Relaxed structures: LuNi4P2

In LuNi4P2, every Ni atom was replaced by Co, Pd or Pt. Each began in the structure of LuNi4P2, and the atoms and the lattice relaxed within its symmetry.

LuPt4P2 (P42/mnm), held on the lattice of LuNi4P2, relaxed in PBEsol:
{"group": "P4_2/mnm", "cell": {"a": 6.941, "c": 3.545}, "sites": [["Lu", "2b", 0, 0, 0.5], ["P", "4g", 0.2293, 0.7707, 0], ["Pt", "8i", 0.0683, 0.3171, 0]]}
